Relaxed structures: Cs2NaSmCl6

In Cs2NaSmCl6, every Cs atom was replaced by K, Rb or Tl. Each began in the structure of Cs2NaSmCl6, and the atoms and the lattice relaxed within its symmetry.

Cs2NaSmCl6 (Fm-3m), spin-polarized, relaxed in PBEsol (VASP):
{"group": "Fm-3m", "cell": {"a": 10.748}, "sites": [["Cl", "24e", 0, 0, 0.2527], ["Cs", "8c", 0.25, 0.25, 0.25], ["Na", "4a", 0, 0, 0], ["Sm", "4b", 0, 0, 0.5]]}

Cs2NaSmCl6 (Fm-3m), spin-polarized, relaxed in r2SCAN (VASP):
{"group": "Fm-3m", "cell": {"a": 10.827}, "sites": [["Cl", "24e", 0, 0, 0.252], ["Cs", "8c", 0.25, 0.25, 0.25], ["Na", "4a", 0, 0, 0], ["Sm", "4b", 0, 0, 0.5]]}

Cs2NaSmCl6 (Fm-3m), spin-polarized, relaxed in SCAN+rVV10 (VASP):
{"group": "Fm-3m", "cell": {"a": 10.699}, "sites": [["Cl", "24e", 0, 0, 0.2505], ["Cs", "8c", 0.25, 0.25, 0.25], ["Na", "4a", 0, 0, 0], ["Sm", "4b", 0, 0, 0.5]]}

K2NaSmCl6 (Fm-3m), spin-polarized, unstable to distortion according to a learned potential, relaxed in PBEsol (VASP):
{"group": "Fm-3m", "cell": {"a": 10.624}, "sites": [["Cl", "24e", 0, 0, 0.2511], ["K", "8c", 0.25, 0.25, 0.25], ["Na", "4a", 0, 0, 0], ["Sm", "4b", 0, 0, 0.5]]}

K2NaSmCl6 (Fm-3m), spin-polarized, unstable to distortion according to a learned potential, relaxed in r2SCAN (VASP):
{"group": "Fm-3m", "cell": {"a": 10.671}, "sites": [["Cl", "24e", 0, 0, 0.2501], ["K", "8c", 0.25, 0.25, 0.25], ["Na", "4a", 0, 0, 0], ["Sm", "4b", 0, 0, 0.5]]}

K2NaSmCl6 (Fm-3m), spin-polarized, unstable to distortion according to a learned potential, relaxed in SCAN+rVV10 (VASP):
{"group": "Fm-3m", "cell": {"a": 10.555}, "sites": [["Cl", "24e", 0, 0, 0.2492], ["K", "8c", 0.25, 0.25, 0.25], ["Na", "4a", 0, 0, 0], ["Sm", "4b", 0, 0, 0.5]]}

Rb2NaSmCl6 (Fm-3m), spin-polarized, unstable to distortion according to a learned potential, relaxed in PBEsol (VASP):
{"group": "Fm-3m", "cell": {"a": 10.668}, "sites": [["Cl", "24e", 0, 0, 0.2517], ["Na", "4a", 0, 0, 0], ["Rb", "8c", 0.25, 0.25, 0.25], ["Sm", "4b", 0, 0, 0.5]]}

Rb2NaSmCl6 (Fm-3m), spin-polarized, unstable to distortion according to a learned potential, relaxed in r2SCAN (VASP):
{"group": "Fm-3m", "cell": {"a": 10.723}, "sites": [["Cl", "24e", 0, 0, 0.2507], ["Na", "4a", 0, 0, 0], ["Rb", "8c", 0.25, 0.25, 0.25], ["Sm", "4b", 0, 0, 0.5]]}

Rb2NaSmCl6 (Fm-3m), spin-polarized, unstable to distortion according to a learned potential, relaxed in SCAN+rVV10 (VASP):
{"group": "Fm-3m", "cell": {"a": 10.598}, "sites": [["Cl", "24e", 0, 0, 0.2497], ["Na", "4a", 0, 0, 0], ["Rb", "8c", 0.25, 0.25, 0.25], ["Sm", "4b", 0, 0, 0.5]]}

Tl2NaSmCl6 (Fm-3m), spin-polarized, unstable to distortion according to a learned potential, relaxed in r2SCAN (VASP):
{"group": "Fm-3m", "cell": {"a": 10.633}, "sites": [["Cl", "24e", 0, 0, 0.2496], ["Na", "4a", 0, 0, 0], ["Sm", "4b", 0, 0, 0.5], ["Tl", "8c", 0.25, 0.25, 0.25]]}

Tl2NaSmCl6 (Fm-3m), spin-polarized, unstable to distortion according to a learned potential, relaxed in SCAN+rVV10 (VASP):
{"group": "Fm-3m", "cell": {"a": 10.521}, "sites": [["Cl", "24e", 0, 0, 0.2487], ["Na", "4a", 0, 0, 0], ["Sm", "4b", 0, 0, 0.5], ["Tl", "8c", 0.25, 0.25, 0.25]]}

Rb2NaSmCl6 (Fm-3m), held on the lattice of Cs2NaSmCl6, spin-polarized, relaxed in PBEsol (VASP):
{"group": "Fm-3m", "cell": {"a": 10.748}, "sites": [["Cl", "24e", 0, 0, 0.2526], ["Na", "4a", 0, 0, 0], ["Rb", "8c", 0.25, 0.25, 0.25], ["Sm", "4b", 0, 0, 0.5]]}

Rb2NaSmCl6 (Fm-3m), held on the lattice of Cs2NaSmCl6, spin-polarized, relaxed in r2SCAN (VASP):
{"group": "Fm-3m", "cell": {"a": 10.826}, "sites": [["Cl", "24e", 0, 0, 0.2519], ["Na", "4a", 0, 0, 0], ["Rb", "8c", 0.25, 0.25, 0.25], ["Sm", "4b", 0, 0, 0.5]]}

Rb2NaSmCl6 (Fm-3m), held on the lattice of Cs2NaSmCl6, spin-polarized, relaxed in SCAN+rVV10 (VASP):
{"group": "Fm-3m", "cell": {"a": 10.697}, "sites": [["Cl", "24e", 0, 0, 0.2505], ["Na", "4a", 0, 0, 0], ["Rb", "8c", 0.25, 0.25, 0.25], ["Sm", "4b", 0, 0, 0.5]]}
